Relaxed structures: LiLa2TaO6

In LiLa2TaO6, every Li atom was replaced by Na or K. Each began in the structure of LiLa2TaO6, and the atoms and the lattice relaxed within its symmetry.

NaLa2TaO6 (P21/c), relaxed in PBEsol (VASP):
{"group": "P2_1/c", "cell": {"a": 5.658, "b": 5.961, "c": 9.822, "beta": 124.11}, "sites": [["La", "4e", 0.226, 0.5605, 0.2444], ["Na", "2a", 0, 0, 0], ["O", "4e", 0.1612, 0.6757, 0.9481], ["O", "4e", 0.2567, 0.2233, 0.9258], ["O", "4e", 0.3943, 0.5566, 0.7722], ["Ta", "2d", 0.5, 0, 0.5]]}
